Relaxed structures from a DFT study of interstitial Ta in InSb (F-43m)

They can include metastable forms and reference structures, such as a clean host or a free molecule. Learned potentials proposed many of the starting structures, and made any amorphous part.

A periodic cell (In27Sb27Ta, charge +3), relaxed in r2SCAN+rVV10 with forces of up to 0.14 eV/Å left:
55
Lattice="9.7811 0 -9.7811 0 9.7811 -9.7811 9.7811 9.7811 0" pbc="T T T"
Sb 14.692 14.641 -17.959
Sb 11.458 11.438 -17.911
Sb 17.932 17.911 -17.933
In 9.79 6.533 -16.295
In 16.296 13.047 -16.293
Sb 11.415 8.13 -14.667
Sb 14.711 11.351 -14.709
Sb 17.948 14.649 -14.689
Sb 14.664 17.856 -14.686
Sb 8.174 11.44 -14.631
Sb 11.52 14.684 -14.563
In 9.781 9.747 -13.07
In 6.651 6.544 -13.041
In 13.044 12.806 -13.034
Ta 13.042 16.319 -13.042
Sb 14.572 14.67 -11.517
Sb 11.418 4.894 -11.425
Sb 14.664 8.13 -11.42
Sb 8.167 8.182 -11.369
Sb 11.368 11.35 -11.372
Sb 4.915 11.407 -11.391
Sb 17.913 11.432 -11.448
Sb 8.131 14.642 -11.393
Sb 11.399 17.864 -11.425
In 9.794 6.494 -9.801
In 16.296 6.535 -9.793
In 13.069 9.748 -9.785
In 6.544 9.809 -9.755
In 9.787 13.046 -9.781
In 9.708 0.134 -9.689
In 6.574 3.251 -9.719
In 3.264 6.548 -9.653
Sb 11.368 8.177 -8.176
Sb 14.629 11.43 -8.167
Sb 8.155 4.932 -8.146
Sb 4.934 8.181 -8.129
Sb 8.157 11.45 -8.14
Sb 11.398 14.652 -8.138
In 13.044 6.532 -6.673
In 6.609 0.134 -6.597
In 9.747 3.258 -6.563
In 3.27 3.27 -6.499
In 6.503 6.493 -6.502
In 3.234 9.748 -6.517
In 9.77 9.796 -6.531
Sb 4.879 4.893 -4.881
Sb 8.132 8.174 -4.93
Sb 11.391 11.412 -4.91
In 3.266 0.081 -3.264
In 6.497 3.267 -3.272
In 3.26 6.514 -3.262
In 9.644 6.532 -3.257
In 0.018 3.267 -3.248
In 6.522 9.747 -3.231
In 3.249 3.266 -0.031

A periodic cell (In27Sb27Ta, charge +1, net moment 2 μB), relaxed in r2SCAN+rVV10 with forces of up to 0.14 eV/Å left:
55
Lattice="9.7811 0 -9.7811 0 9.7811 -9.7811 9.7811 9.7811 0" pbc="T T T"
In 13.075 13.116 -19.443
In 16.235 16.3 -19.425
Sb 11.409 11.453 -17.883
Sb 17.9 17.985 -17.91
Sb 14.933 14.412 -17.649
In 9.799 13.089 -16.256
In 13.065 9.883 -16.225
In 19.411 16.292 -16.245
Sb 14.928 11.647 -14.905
Sb 17.623 14.422 -14.934
Sb 11.382 8.154 -14.689
Sb 8.104 11.452 -14.669
Ta 14.531 14.513 -14.575
Sb 11.405 14.767 -14.597
Sb 14.597 17.925 -14.65
In 9.707 9.757 -13.102
In 16.24 9.876 -13.057
In 19.422 13.111 -13.091
In 12.99 6.548 -13.013
In 12.894 12.813 -13.021
In 16.304 16.295 -13.043
Sb 8.151 8.058 -11.471
Sb 14.533 14.682 -11.453
Sb 11.403 4.833 -11.426
Sb 14.671 8.151 -11.407
Sb 11.317 11.323 -11.382
Sb 17.895 11.44 -11.406
Sb 4.863 11.459 -11.382
Sb 8.064 14.75 -11.409
Sb 11.354 18.008 -11.362
In 6.449 9.685 -9.895
In 9.883 13.248 -9.903
In 9.751 6.423 -9.802
In 3.218 6.613 -9.754
In 13.068 9.782 -9.777
In 16.236 13.071 -9.823
In 9.748 0.089 -9.73
Sb 8.731 10.932 -8.742
Sb 11.442 8.063 -8.232
Sb 8.104 4.867 -8.139
Sb 4.872 8.2 -8.105
Sb 14.63 11.444 -8.141
Sb 11.391 14.75 -8.089
In 7.071 12.323 -7.053
In 13.023 6.517 -6.609
In 3.238 3.291 -6.505
In 6.5 6.523 -6.527
In 9.912 9.667 -6.474
In 16.254 9.798 -6.504
Sb 4.853 4.934 -4.875
Sb 8.083 8.209 -4.911
Sb 11.364 11.465 -4.886
In 6.482 3.288 -3.254
In 3.192 0.06 -3.214
In 9.711 6.645 -3.22

A periodic cell (In27Sb27Ta, charge +1, net moment 4 μB), relaxed in r2SCAN+rVV10 with forces of up to 0.14 eV/Å left:
55
Lattice="9.7811 0 -9.7811 0 9.7811 -9.7811 9.7811 9.7811 0" pbc="T T T"
In 13.031 13.081 -19.483
In 16.328 16.291 -19.467
Sb 11.417 11.395 -17.921
Sb 17.895 18.012 -17.896
Sb 14.702 14.639 -17.78
In 9.886 13.11 -16.301
In 19.459 16.288 -16.321
In 13.187 16.49 -16.184
Sb 11.369 8.088 -14.691
Sb 14.696 11.293 -14.69
Sb 17.775 14.635 -14.695
Sb 14.671 18.322 -14.678
Sb 8.226 11.538 -14.642
Ta 14.638 14.272 -14.623
Sb 11.584 14.674 -14.634
In 16.154 16.48 -13.183
In 9.707 9.708 -13.11
In 13.027 6.522 -13.027
In 19.483 13.08 -13.029
In 9.883 16.299 -13.003
In 12.897 12.736 -12.906
Sb 14.619 14.652 -11.565
Sb 11.407 4.877 -11.409
Sb 8.113 8.081 -11.448
Sb 14.693 8.09 -11.378
Sb 17.92 11.394 -11.417
Sb 4.927 11.525 -11.354
Sb 8.187 14.708 -11.377
Sb 11.434 18.028 -11.426
Sb 11.302 11.213 -11.313
In 16.306 13.103 -9.875
In 12.999 16.292 -9.871
In 9.768 0.014 -9.768
In 9.782 6.498 -9.785
In 6.453 9.71 -9.848
In 9.78 13.037 -9.779
In 13.117 9.721 -9.72
Sb 8.247 11.219 -8.257
Sb 8.162 4.876 -8.159
Sb 4.87 8.081 -8.195
Sb 14.644 11.536 -8.218
Sb 11.37 14.704 -8.176
Sb 11.444 8.096 -8.135
In 6.666 12.781 -6.662
In 6.583 0.259 -6.578
In 3.231 9.704 -6.556
In 3.251 3.343 -6.534
In 6.546 6.523 -6.543
In 9.853 9.718 -6.463
Sb 4.897 4.93 -4.892
Sb 8.203 8.085 -4.879
Sb 11.352 11.528 -4.926
In 3.198 0.244 -3.202
In 6.543 3.341 -3.245
In 6.565 9.699 -3.234

A periodic cell (In27Sb27Ta, charge -1), relaxed in r2SCAN+rVV10 with forces of up to 0.14 eV/Å left:
55
Lattice="9.7811 0 -9.7811 0 9.7811 -9.7811 9.7811 9.7811 0" pbc="T T T"
In 16.302 16.312 -19.539
Sb 14.715 14.558 -18.033
Sb 11.344 11.391 -17.926
Sb 17.83 18.004 -17.868
In 9.834 6.717 -16.302
In 13.275 16.28 -16.346
In 6.458 9.862 -16.155
Sb 18.217 14.545 -14.83
Sb 11.619 14.599 -14.76
Sb 14.706 11.37 -14.738
Sb 11.511 8.243 -14.64
Sb 8.159 11.485 -14.558
Sb 14.879 17.697 -14.429
In 7.123 6.436 -13.077
In 9.915 9.904 -13.001
In 16.311 9.863 -12.995
In 13.276 13.061 -13.012
In 9.861 3.286 -12.908
Ta 12.729 16.385 -12.926
In 9.945 16.586 -12.851
In 6.445 13 -12.844
Sb 4.575 11.16 -11.737
Sb 14.853 14.98 -11.58
Sb 14.677 8.22 -11.362
Sb 8.185 14.775 -11.416
Sb 11.501 4.936 -11.326
Sb 8.323 8.276 -11.319
Sb 17.906 11.501 -11.342
Sb 11.486 11.576 -11.34
Sb 2.471 8.453 -10.673
In 11.852 15.275 -10.564
In 6.18 9.618 -9.946
In 3.286 12.849 -9.856
In 9.773 19.46 -9.863
In 6.494 3.43 -9.743
In 9.907 6.596 -9.677
In 13.031 9.842 -9.728
In 9.543 12.931 -9.706
Sb 4.604 7.846 -8.384
Sb 7.873 11.2 -8.285
Sb 8.165 5.034 -8.091
Sb 14.688 11.487 -8.118
Sb 11.503 8.221 -7.994
Sb 11.197 14.529 -8.011
In 3.339 9.729 -6.679
In 9.687 9.906 -6.551
In 9.727 3.276 -6.536
In 3.395 3.409 -6.476
In 6.504 6.755 -6.537
In 6.574 13.015 -6.545
Sb 11.372 11.567 -4.979
Sb 5.033 4.987 -4.825
Sb 8.202 8.249 -4.784
In 12.268 9.247 -3.834
In 3.31 6.549 -3.24

A periodic cell (In27Sb27Ta, charge -1, net moment 2 μB), relaxed in r2SCAN+rVV10 with forces of up to 0.12 eV/Å left:
55
Lattice="9.7811 0 -9.7811 0 9.7811 -9.7811 9.7811 9.7811 0" pbc="T T T"
Sb 14.817 14.463 -18.189
Sb 11.341 11.446 -17.861
Sb 17.776 17.996 -17.852
In 9.791 6.717 -16.288
Sb 18.16 14.556 -14.813
Sb 11.693 14.825 -14.808
Sb 14.695 11.43 -14.696
Sb 14.727 17.621 -14.702
Sb 11.478 8.259 -14.641
Sb 8.155 11.498 -14.625
In 6.92 6.444 -13.154
In 12.945 19.355 -13.112
In 13.058 6.54 -13.041
In 9.866 9.923 -13.015
In 16.326 9.85 -13.029
In 6.526 13.094 -12.956
In 13.217 13.181 -13.044
In 9.998 16.61 -12.804
Ta 12.772 16.461 -12.739
Sb 4.846 11.294 -11.562
Sb 14.849 14.97 -11.473
Sb 11.448 4.899 -11.396
Sb 8.223 8.25 -11.43
Sb 14.666 8.216 -11.414
Sb 17.911 11.493 -11.369
Sb 11.453 11.615 -11.395
Sb 8.231 14.768 -11.424
Sb 2.351 8.481 -10.521
In 11.815 15.234 -10.493
In 3.213 12.862 -9.87
In 9.795 6.56 -9.803
In 6.255 9.546 -9.824
In 13.014 9.869 -9.818
In 6.536 3.394 -9.717
In 19.483 9.756 -9.745
In 9.516 12.888 -9.691
Sb 4.549 7.859 -8.34
Sb 11.455 8.183 -8.188
Sb 7.962 11.119 -8.189
Sb 14.652 11.481 -8.152
Sb 8.169 5.026 -8.079
Sb 11.132 14.483 -7.948
In 13.25 6.414 -6.908
In 3.346 9.775 -6.623
In 6.589 12.982 -6.558
In 6.461 6.717 -6.537
In 9.775 9.741 -6.502
In 6.404 0.088 -6.385
In 3.296 3.293 -6.45
In 9.807 3.392 -6.438
Sb 4.944 4.946 -4.872
Sb 11.451 11.344 -4.898
Sb 8.194 8.159 -4.779
In 0.093 3.208 -3.227
In 6.546 6.55 -0.056

A periodic cell (In27Sb27Ta, charge -3), relaxed in r2SCAN+rVV10 with forces of up to 0.12 eV/Å left:
55
Lattice="9.7811 0 -9.7811 0 9.7811 -9.7811 9.7811 9.7811 0" pbc="T T T"
Sb 11.27 11.16 -18.141
Sb 14.759 14.471 -17.997
Sb 17.837 17.95 -17.914
In 9.837 6.628 -16.335
In 10.121 13.016 -16.195
In 13.431 15.94 -16.044
Sb 11.467 8.274 -14.702
Sb 8.182 11.474 -14.671
Sb 14.403 11.556 -14.744
Sb 18.038 14.752 -14.7
Sb 14.813 18.005 -14.578
In 12.076 13.421 -14.069
In 16.131 10.061 -13.058
Ta 12.699 16.158 -13.139
In 13.029 6.58 -13.041
In 9.786 9.846 -12.987
In 6.678 13.212 -13.01
In 9.721 3.293 -12.935
In 6.675 6.588 -12.936
In 3.377 9.84 -12.92
Sb 14.798 14.126 -12.373
In 9.86 17.01 -12.166
Sb 11.467 4.895 -11.362
Sb 14.668 8.229 -11.418
Sb 5.128 11.451 -11.371
Sb 11.421 11.58 -11.373
Sb 17.811 11.518 -11.298
Sb 8.314 8.144 -11.232
Sb 8.302 14.757 -11.232
In 12.203 14.51 -10.939
Sb 12.46 17.781 -10.838
In 6.35 3.657 -9.857
In 16.234 6.509 -9.77
In 12.983 9.81 -9.783
In 3.22 12.851 -9.812
In 9.931 6.489 -9.555
In 6.506 9.65 -9.629
In 9.638 12.845 -9.512
Sb 4.762 7.807 -8.391
Sb 14.627 11.546 -8.219
Sb 11.41 14.652 -8.168
Sb 8.246 4.797 -8.017
Sb 11.72 8.027 -7.946
Sb 8.149 11.159 -7.885
In 3.404 9.719 -6.771
In 6.512 0.185 -6.58
In 6.628 6.611 -6.508
In 3.249 3.282 -6.446
In 6.58 12.971 -6.391
In 9.965 9.589 -6.314
Sb 10.707 6.448 -5.163
Sb 4.931 4.958 -4.869
Sb 11.437 11.422 -4.736
Sb 8.109 8.234 -4.626
In 9.659 9.463 -0.341

A periodic cell (In27Sb27Ta, charge -3, net moment 2 μB), relaxed in r2SCAN+rVV10 with forces of up to 0.13 eV/Å left:
55
Lattice="9.7811 0 -9.7811 0 9.7811 -9.7811 9.7811 9.7811 0" pbc="T T T"
Sb 11.322 11.162 -18.099
Sb 14.719 14.46 -17.989
Sb 17.806 17.997 -17.881
In 9.791 6.637 -16.335
In 13.301 16.157 -16.265
In 10.206 13.024 -16.134
Sb 11.446 8.242 -14.682
Sb 14.461 11.498 -14.7
Sb 18.078 14.645 -14.731
Sb 8.217 11.501 -14.649
Sb 14.893 17.87 -14.628
In 12.215 13.376 -14
Ta 12.786 16.267 -13.086
In 13.066 19.432 -13.053
In 6.71 6.426 -12.962
In 13.059 6.595 -13.02
In 9.753 9.803 -12.975
In 16.216 10.024 -13.036
In 9.798 3.254 -12.946
In 6.69 13.168 -12.927
Sb 14.642 14.192 -12.236
In 9.969 17.214 -12.152
Sb 5.04 11.325 -11.471
Sb 11.349 11.643 -11.466
Sb 11.491 4.895 -11.357
Sb 14.683 8.257 -11.389
Sb 8.253 8.079 -11.262
Sb 17.844 11.563 -11.287
Sb 8.332 14.829 -11.255
In 11.809 14.752 -10.944
Sb 2.882 8.014 -10.723
In 12.983 9.942 -9.86
In 6.415 3.713 -9.84
In 3.248 12.812 -9.849
In 16.236 6.513 -9.73
In 6.392 9.547 -9.686
In 9.916 6.478 -9.575
In 9.511 12.791 -9.57
Sb 4.777 7.717 -8.258
Sb 14.656 11.602 -8.241
Sb 11.644 8.176 -8.068
Sb 11.267 14.579 -8.142
Sb 8.31 4.778 -7.969
Sb 8.03 11.091 -7.959
In 3.401 9.687 -6.717
In 6.497 0.25 -6.547
In 3.299 3.363 -6.48
In 6.709 6.569 -6.431
In 9.928 9.677 -6.368
In 6.557 12.938 -6.416
Sb 10.759 6.242 -5.132
Sb 4.975 4.953 -4.812
Sb 11.495 11.441 -4.807
Sb 8.21 8.249 -4.626
In 9.678 9.497 -0.283

A periodic cell (In27Sb27Ta, charge +5), relaxed in r2SCAN+rVV10:
55
Lattice="9.7811 0 -9.7811 0 9.7811 -9.7811 9.7811 9.7811 0" pbc="T T T"
Sb 14.694 14.639 -17.951
Sb 11.496 11.399 -17.917
Sb 17.929 17.828 -17.935
In 13.024 9.729 -16.252
In 16.291 13.045 -16.293
Sb 14.699 11.377 -14.703
Sb 17.946 14.641 -14.701
Sb 11.43 8.11 -14.649
Sb 8.167 11.399 -14.57
Sb 11.455 14.712 -14.631
Sb 14.624 17.884 -14.629
In 6.706 6.558 -13.037
In 9.833 9.727 -13.046
In 13.047 12.865 -13.033
Ta 13.039 16.283 -13.046
Sb 17.913 11.396 -11.512
Sb 14.63 14.72 -11.455
Sb 11.46 17.885 -11.458
Sb 11.421 4.877 -11.428
Sb 14.648 8.104 -11.438
Sb 8.186 8.205 -11.35
Sb 4.943 11.433 -11.355
Sb 11.385 11.376 -11.376
Sb 8.142 14.64 -11.386
In 13.032 3.284 -9.81
In 9.827 6.496 -9.83
In 13.059 9.722 -9.828
In 9.794 13.043 -9.786
In 6.56 9.818 -9.741
In 9.636 0.145 -9.641
In 6.66 3.134 -9.646
In 3.272 6.559 -9.59
Sb 11.35 8.202 -8.191
Sb 14.583 11.396 -8.17
Sb 8.153 4.989 -8.149
Sb 4.951 8.21 -8.11
Sb 8.154 11.476 -8.147
Sb 11.39 14.641 -8.135
In 6.67 0.149 -6.661
In 13.038 6.558 -6.71
In 9.647 3.134 -6.648
In 9.748 9.812 -6.553
In 3.267 3.281 -6.493
In 0.037 6.517 -6.485
In 6.476 6.499 -6.474
Sb 4.88 4.876 -4.88
Sb 8.117 8.2 -4.95
Sb 11.364 11.427 -4.941
In 3.268 0.194 -3.257
In 0.028 3.285 -3.261
In 6.494 3.287 -3.259
In 3.259 6.478 -3.266
In 9.603 6.558 -3.264
In 6.472 9.722 -3.252
In 6.485 6.513 -0.041

A periodic cell (In27Sb27Ta, charge -2, net moment 1 μB), relaxed in r2SCAN+rVV10:
55
Lattice="9.7811 0 -9.7811 0 9.7811 -9.7811 9.7811 9.7811 0" pbc="T T T"
In 16.235 16.27 -19.51
Sb 11.315 11.155 -18.133
Sb 14.705 14.493 -17.949
Sb 17.839 17.949 -17.897
In 10.174 12.996 -16.184
In 16.319 12.956 -16.175
In 13.313 16.197 -16.226
Sb 11.451 8.233 -14.701
Sb 8.22 11.496 -14.656
Sb 14.447 11.451 -14.731
Sb 18.032 14.687 -14.715
Sb 14.827 17.986 -14.586
In 12.288 13.403 -14.165
Ta 12.814 16.18 -13.125
In 9.765 3.276 -12.952
In 6.658 6.494 -12.958
In 13.044 6.587 -13.027
In 9.77 9.808 -12.993
In 16.175 10.012 -13.01
In 6.722 13.243 -12.995
In 3.414 9.867 -12.91
Sb 14.712 14.143 -12.244
In 9.856 17.153 -12.137
Sb 11.473 4.894 -11.364
Sb 14.671 8.222 -11.378
Sb 5.165 11.469 -11.364
Sb 11.378 11.579 -11.419
Sb 8.261 8.106 -11.275
Sb 17.82 11.558 -11.305
Sb 8.348 14.784 -11.211
In 11.88 14.589 -11.019
Sb 12.511 17.786 -10.852
In 6.409 3.677 -9.805
In 13.001 9.89 -9.812
In 3.239 12.866 -9.817
In 9.891 6.473 -9.596
In 6.465 9.594 -9.648
In 9.589 12.776 -9.506
Sb 4.758 7.76 -8.353
Sb 14.667 11.553 -8.217
Sb 11.362 14.594 -8.175
Sb 8.289 4.792 -7.969
Sb 11.609 8.141 -8.049
Sb 8.068 11.124 -7.896
In 3.38 9.664 -6.758
In 6.555 0.211 -6.572
In 0.046 6.596 -6.565
In 3.291 3.302 -6.462
In 6.646 6.602 -6.492
In 9.922 9.64 -6.315
Sb 10.733 6.277 -5.082
Sb 4.951 4.966 -4.854
Sb 11.477 11.418 -4.76
Sb 8.135 8.222 -4.628
In 9.637 9.522 -0.289

A periodic cell (In27Sb27Ta, net moment 1 μB), relaxed in r2SCAN+rVV10 with forces of up to 0.15 eV/Å left:
55
Lattice="9.7811 0 -9.7811 0 9.7811 -9.7811 9.7811 9.7811 0" pbc="T T T"
Sb 14.736 14.558 -18.031
Sb 11.326 11.39 -17.94
Sb 17.822 18.011 -17.91
In 13.184 16.255 -16.449
In 9.793 6.721 -16.317
Sb 14.694 11.334 -14.756
Sb 11.594 14.648 -14.763
Sb 18.161 14.582 -14.82
Sb 11.477 8.243 -14.652
Sb 8.153 11.472 -14.592
Sb 14.802 17.742 -14.593
In 6.998 6.484 -13.102
In 13.253 13.038 -13.079
In 13.059 6.552 -13.033
In 16.313 9.841 -13.01
In 9.899 9.912 -13.006
In 6.559 13.135 -12.947
Ta 12.744 16.406 -12.907
In 9.961 16.651 -12.807
Sb 14.816 14.931 -11.597
Sb 4.883 11.365 -11.504
Sb 11.456 4.911 -11.387
Sb 14.66 8.211 -11.394
Sb 8.279 8.27 -11.357
Sb 17.889 11.513 -11.386
Sb 8.239 14.8 -11.368
Sb 11.458 11.599 -11.347
In 11.8 15.096 -10.655
Sb 2.417 8.357 -10.642
In 9.842 6.549 -9.752
In 16.278 6.543 -9.784
In 6.276 9.573 -9.803
In 13.019 9.836 -9.772
In 3.227 12.929 -9.815
In 6.496 3.415 -9.745
In 9.526 12.909 -9.638
Sb 4.576 7.834 -8.384
Sb 7.944 11.168 -8.159
Sb 14.637 11.502 -8.156
Sb 8.143 5.024 -8.099
Sb 11.455 8.182 -8.1
Sb 11.205 14.552 -8.012
In 3.308 9.724 -6.688
In 6.471 0.129 -6.47
In 9.723 3.287 -6.539
In 6.456 6.7 -6.531
In 9.748 9.774 -6.487
In 6.561 13.005 -6.518
In 3.296 3.321 -6.448
Sb 4.946 4.954 -4.856
Sb 11.425 11.388 -4.903
Sb 8.171 8.173 -4.787
In 12.973 9.678 -3.328
In 0.077 3.243 -3.216
In 9.735 9.707 -0.105

A periodic cell (In27Sb27Ta, charge +2, net moment 1 μB), relaxed in r2SCAN+rVV10:
55
Lattice="9.7811 0 -9.7811 0 9.7811 -9.7811 9.7811 9.7811 0" pbc="T T T"
In 16.313 16.313 -19.552
Sb 14.699 14.608 -17.976
Sb 11.454 11.47 -17.885
Sb 17.933 17.951 -17.93
In 9.774 6.533 -16.304
Sb 14.806 17.858 -14.806
Sb 11.412 8.125 -14.671
Sb 14.706 11.332 -14.707
Sb 17.973 14.607 -14.696
Sb 8.212 11.477 -14.638
Sb 11.553 14.742 -14.533
In 6.66 6.524 -13.093
In 9.771 9.742 -13.067
In 13.046 12.813 -13.038
Ta 13.039 16.492 -13.045
In 13.038 19.456 -13.043
Sb 4.855 11.357 -11.454
Sb 14.535 14.731 -11.545
Sb 11.413 4.897 -11.413
Sb 14.676 8.124 -11.409
Sb 8.146 8.165 -11.391
Sb 11.377 11.334 -11.376
Sb 17.881 11.469 -11.441
Sb 8.105 14.606 -11.386
Sb 11.261 17.854 -11.293
In 6.523 3.342 -9.768
In 9.791 6.521 -9.792
In 13.072 9.742 -9.769
In 6.508 9.81 -9.794
In 9.782 13.021 -9.779
In 9.695 0.198 -9.681
In 3.196 6.534 -9.643
Sb 4.91 8.164 -8.157
Sb 8.152 11.402 -8.151
Sb 14.637 11.464 -8.194
Sb 8.155 4.933 -8.15
Sb 11.393 8.162 -8.149
Sb 11.384 14.611 -8.107
In 13.106 6.53 -6.666
In 6.623 0.2 -6.606
In 3.266 3.24 -6.473
In 9.797 3.349 -6.523
In 6.507 6.516 -6.515
In 3.234 9.741 -6.531
In 9.795 9.804 -6.509
In 6.521 13.018 -6.519
Sb 4.887 4.894 -4.889
Sb 8.15 8.161 -4.915
Sb 11.445 11.356 -4.854
In 6.477 3.238 -3.273
In 3.264 6.511 -3.258
In 0.046 3.24 -3.248
In 9.63 6.518 -3.212
In 6.535 9.742 -3.231
In 3.258 3.241 -0.05

A periodic cell (In27Sb27Ta, charge +2, net moment 3 μB), relaxed in r2SCAN+rVV10:
55
Lattice="9.7811 0 -9.7811 0 9.7811 -9.7811 9.7811 9.7811 0" pbc="T T T"
Sb 11.473 11.463 -17.876
Sb 14.687 14.654 -17.928
Sb 17.931 17.934 -17.931
In 9.824 13.114 -16.27
Sb 14.803 17.984 -14.79
Sb 11.412 8.111 -14.671
Sb 14.746 11.256 -14.741
Sb 17.926 14.649 -14.688
Sb 8.217 11.466 -14.614
Sb 11.6 14.637 -14.489
In 6.562 6.519 -13.058
In 9.747 9.691 -13.057
In 9.795 3.28 -13.043
In 13.042 12.646 -13.042
Ta 13.035 16.657 -13.049
Sb 14.483 14.64 -11.597
Sb 17.869 11.465 -11.468
Sb 11.409 4.891 -11.408
Sb 8.121 8.123 -11.382
Sb 14.674 8.113 -11.413
Sb 4.899 11.415 -11.408
Sb 8.159 14.652 -11.396
Sb 11.34 11.255 -11.34
Sb 11.286 17.985 -11.286
In 6.481 3.333 -9.813
In 9.78 6.498 -9.778
In 6.523 9.797 -9.779
In 9.786 13.02 -9.784
In 6.525 16.3 -9.78
In 9.653 0.229 -9.651
In 3.237 6.529 -9.736
In 13.061 9.693 -9.747
Sb 8.151 4.886 -8.152
Sb 4.921 8.126 -8.177
Sb 8.148 11.421 -8.15
Sb 14.612 11.462 -8.207
Sb 11.393 14.652 -8.156
Sb 11.385 8.124 -8.125
In 6.651 0.229 -6.645
In 13.07 6.532 -6.559
In 3.244 9.694 -6.552
In 3.254 3.281 -6.504
In 6.524 6.497 -6.521
In 9.78 9.794 -6.526
In 6.515 13.023 -6.516
In 9.779 16.299 -6.52
Sb 4.892 4.891 -4.892
Sb 8.185 8.121 -4.921
Sb 11.398 11.418 -4.901
In 3.255 0.064 -3.266
In 6.509 3.279 -3.256
In 3.262 6.498 -3.258
In 9.748 6.523 -3.239
In 6.561 9.689 -3.245
In 3.27 3.279 -0.018

A periodic cell (In27Sb27Ta, charge +4, net moment 1 μB), relaxed in r2SCAN+rVV10 with forces of up to 0.17 eV/Å left:
55
Lattice="9.7811 0 -9.7811 0 9.7811 -9.7811 9.7811 9.7811 0" pbc="T T T"
Sb 14.693 14.642 -17.955
Sb 11.481 11.424 -17.912
Sb 17.932 17.875 -17.933
In 9.804 6.525 -16.281
In 16.294 13.048 -16.293
Sb 11.423 8.121 -14.659
Sb 14.707 11.361 -14.708
Sb 17.95 14.643 -14.693
Sb 14.651 17.869 -14.666
Sb 8.175 11.425 -14.603
Sb 11.486 14.686 -14.597
In 9.802 9.733 -13.059
In 6.673 6.544 -13.038
In 13.044 12.829 -13.034
Ta 13.042 16.307 -13.042
Sb 17.91 11.418 -11.476
Sb 14.601 14.678 -11.485
Sb 11.42 4.889 -11.424
Sb 14.657 8.12 -11.428
Sb 8.172 8.189 -11.362
Sb 4.924 11.416 -11.38
Sb 11.372 11.359 -11.373
Sb 8.13 14.638 -11.388
Sb 11.417 17.872 -11.438
In 9.808 6.497 -9.813
In 16.282 6.529 -9.805
In 13.063 9.735 -9.804
In 6.551 9.814 -9.752
In 9.789 13.045 -9.783
In 9.673 0.149 -9.661
In 6.608 3.202 -9.685
In 3.268 6.552 -9.628
Sb 11.36 8.188 -8.181
Sb 14.604 11.416 -8.168
Sb 8.155 4.957 -8.148
Sb 4.943 8.194 -8.125
Sb 8.155 11.46 -8.143
Sb 11.395 14.646 -8.136
In 13.039 6.542 -6.686
In 6.643 0.15 -6.631
In 9.708 3.209 -6.6
In 3.268 3.277 -6.491
In 6.495 6.5 -6.494
In 3.241 9.736 -6.497
In 9.762 9.806 -6.54
Sb 4.88 4.892 -4.883
Sb 8.128 8.187 -4.939
Sb 11.383 11.416 -4.919
In 3.266 0.121 -3.26
In 0.027 3.275 -3.251
In 6.49 3.278 -3.27
In 3.26 6.501 -3.262
In 9.62 6.537 -3.261
In 6.5 9.735 -3.241
In 3.254 3.276 -0.033

A periodic cell (In27Sb27Ta, charge +2, net moment 3 μB), relaxed in r2SCAN+rVV10:
55
Lattice="9.7811 0 -9.7811 0 9.7811 -9.7811 9.7811 9.7811 0" pbc="T T T"
In 13.032 13.027 -19.533
In 16.288 16.265 -19.516
Sb 11.403 11.404 -17.919
Sb 14.661 14.638 -17.909
Sb 17.945 17.898 -17.844
In 13.005 9.763 -16.31
In 9.778 13.008 -16.29
In 16.272 13.013 -16.289
In 13.054 16.258 -16.278
Sb 11.324 8.12 -14.67
Sb 14.66 11.354 -14.66
Ta 8.149 8.104 -14.641
Sb 8.134 11.339 -14.646
Sb 11.384 14.658 -14.65
Sb 17.915 14.679 -14.638
Sb 14.719 17.915 -14.641
In 13.018 12.999 -13.093
In 9.787 3.232 -12.993
In 12.998 6.484 -13.014
In 16.288 9.749 -13.017
In 3.262 9.763 -12.986
In 6.487 13.008 -13.001
In 9.76 16.286 -13.024
In 9.865 9.867 -12.909
In 16.162 16.161 -12.908
Sb 11.401 4.856 -11.379
Sb 8.12 8.115 -11.445
Sb 14.672 8.1 -11.405
Sb 4.866 11.397 -11.375
Sb 17.932 11.352 -11.394
Sb 8.133 14.657 -11.402
Sb 11.398 17.888 -11.391
Sb 11.476 11.435 -11.307
Sb 14.592 14.546 -11.33
In 6.586 3.224 -9.756
In 3.245 6.514 -9.752
In 9.77 6.475 -9.769
In 13.031 9.653 -9.754
In 6.478 9.76 -9.77
In 9.685 12.994 -9.769
In 0.023 9.758 -9.741
Sb 14.587 11.437 -8.211
Sb 11.456 14.531 -8.194
Sb 8.131 4.878 -8.108
Sb 4.874 8.112 -8.123
Sb 11.385 8.098 -8.109
Sb 8.125 11.354 -8.115
In 16.2 9.868 -6.607
In 9.881 16.129 -6.604
In 6.509 6.509 -6.483
In 9.771 9.746 -6.493
In 3.261 3.215 -6.424
Sb 4.883 4.879 -4.863
Sb 8.137 8.132 -4.865
Sb 11.391 11.36 -4.854
